Relaxed structures: SnGeSiS6

Biaxial strain was applied to SnGeSiS6 in the (001) plane. Positive strain is tensile. Indices refer to the conventional cell of the ordered crystal (Cc). The atoms and the rest of the lattice relaxed, so that the only stress is the imposed one.

SnGeSiS6 (Cc), -1% biaxial strain in the (001) plane, relaxed in r2SCAN (VASP):
{"group": "Cc", "cell": {"a": 12.757, "b": 12.773, "c": 5.939, "beta": 115.4}, "sites": [["Ge", "4a", 0.2111, 0.42, 0.3261], ["S", "4a", 0.1113, 0.0869, 0.6027], ["S", "4a", 0.1245, 0.283, 0.0887], ["S", "4a", 0.1504, 0.428, 0.6226], ["S", "4a", 0.3462, 0.0646, 0.3906], ["S", "4a", 0.3697, 0.2149, 0.8886], ["S", "4a", 0.3961, 0.4145, 0.4021], ["Si", "4a", 0.2891, 0.0784, 0.6779], ["Sn", "4a", 0.0016, 0.2019, 0.2507]]}

SnGeSiS6 (Cc), -1% biaxial strain in the (001) plane, relaxed in PBE (VASP):
{"group": "Cc", "cell": {"a": 12.909, "b": 13.026, "c": 6.028, "beta": 115.47}, "sites": [["Ge", "4a", 0.2853, 0.0793, 0.1655], ["S", "4a", 0.1009, 0.0874, 0.0916], ["S", "4a", 0.132, 0.2884, 0.6191], ["S", "4a", 0.1589, 0.4364, 0.1172], ["S", "4a", 0.3445, 0.0717, 0.868], ["S", "4a", 0.3751, 0.2128, 0.4075], ["S", "4a", 0.3908, 0.4109, 0.9018], ["Si", "4a", 0.2144, 0.4224, 0.8298], ["Sn", "4a", 0.4981, 0.2944, 0.2495]]}

SnGeSiS6 (Cc), -2% biaxial strain in the (001) plane, relaxed in r2SCAN (VASP):
{"group": "Cc", "cell": {"a": 12.628, "b": 12.644, "c": 5.95, "beta": 114.54}, "sites": [["Ge", "4a", 0.2902, 0.0799, 0.175], ["S", "4a", 0.1038, 0.0836, 0.0989], ["S", "4a", 0.1314, 0.2838, 0.6112], ["S", "4a", 0.1514, 0.4346, 0.108], ["S", "4a", 0.3524, 0.0727, 0.8794], ["S", "4a", 0.3741, 0.2184, 0.4109], ["S", "4a", 0.3888, 0.4149, 0.8963], ["Si", "4a", 0.2097, 0.4217, 0.821], ["Sn", "4a", 0.4983, 0.3013, 0.2494]]}

SnGeSiS6 (Cc), -2% biaxial strain in the (001) plane, relaxed in PBE (VASP):
{"group": "Cc", "cell": {"a": 12.778, "b": 12.895, "c": 6.036, "beta": 114.7}, "sites": [["Ge", "4a", 0.2872, 0.0793, 0.1672], ["S", "4a", 0.1012, 0.0847, 0.0921], ["S", "4a", 0.1329, 0.2869, 0.6188], ["S", "4a", 0.1556, 0.4357, 0.1148], ["S", "4a", 0.3483, 0.0723, 0.8711], ["S", "4a", 0.3736, 0.2148, 0.4071], ["S", "4a", 0.3906, 0.4132, 0.901], ["Si", "4a", 0.2127, 0.4226, 0.8283], ["Sn", "4a", 0.498, 0.2978, 0.2495]]}

SnGeSiS6 (Cc), -3% biaxial strain in the (001) plane, relaxed in r2SCAN (VASP):
{"group": "Cc", "cell": {"a": 12.5, "b": 12.515, "c": 5.964, "beta": 113.65}, "sites": [["Ge", "4a", 0.2085, 0.4201, 0.3235], ["S", "4a", 0.1111, 0.0834, 0.6049], ["S", "4a", 0.1273, 0.28, 0.0894], ["S", "4a", 0.1449, 0.4266, 0.6186], ["S", "4a", 0.3509, 0.0662, 0.3934], ["S", "4a", 0.3677, 0.2175, 0.8891], ["S", "4a", 0.3963, 0.4183, 0.4002], ["Si", "4a", 0.2915, 0.0782, 0.6802], ["Sn", "4a", 0.0017, 0.1953, 0.2506]]}

SnGeSiS6 (Cc), -3% biaxial strain in the (001) plane, relaxed in PBE (VASP):
{"group": "Cc", "cell": {"a": 12.648, "b": 12.763, "c": 6.046, "beta": 113.87}, "sites": [["Ge", "4a", 0.2888, 0.0791, 0.169], ["S", "4a", 0.1013, 0.0824, 0.093], ["S", "4a", 0.1337, 0.2855, 0.6183], ["S", "4a", 0.1528, 0.4349, 0.113], ["S", "4a", 0.3516, 0.073, 0.8738], ["S", "4a", 0.3722, 0.2165, 0.4069], ["S", "4a", 0.3906, 0.4152, 0.8996], ["Si", "4a", 0.2112, 0.4227, 0.8268], ["Sn", "4a", 0.498, 0.3012, 0.2496]]}

SnGeSiS6 (Cc), -3% biaxial strain in the (001) plane, other dimensions held, relaxed in r2SCAN (VASP):
{"group": "Cc", "cell": {"a": 12.499, "b": 12.515, "c": 5.892, "beta": 115.46}, "sites": [["Ge", "4a", 0.2944, 0.0804, 0.1848], ["S", "4a", 0.1058, 0.0801, 0.1045], ["S", "4a", 0.1313, 0.2794, 0.6055], ["S", "4a", 0.1447, 0.4335, 0.0961], ["S", "4a", 0.3588, 0.0738, 0.8911], ["S", "4a", 0.3746, 0.223, 0.4172], ["S", "4a", 0.3867, 0.4186, 0.8906], ["Si", "4a", 0.2053, 0.4215, 0.8112], ["Sn", "4a", 0.4983, 0.3042, 0.249]]}

SnGeSiS6 (Cc), -3% biaxial strain in the (001) plane, other dimensions held, relaxed in PBE (VASP):
{"group": "Cc", "cell": {"a": 12.648, "b": 12.763, "c": 5.985, "beta": 115.52}, "sites": [["Ge", "4a", 0.2082, 0.4205, 0.3228], ["S", "4a", 0.1117, 0.0828, 0.6045], ["S", "4a", 0.1257, 0.2807, 0.0866], ["S", "4a", 0.1444, 0.4269, 0.616], ["S", "4a", 0.3517, 0.0652, 0.3977], ["S", "4a", 0.3676, 0.2174, 0.887], ["S", "4a", 0.3967, 0.4194, 0.403], ["Si", "4a", 0.2921, 0.0776, 0.6816], ["Sn", "4a", 0.0021, 0.1989, 0.2508]]}
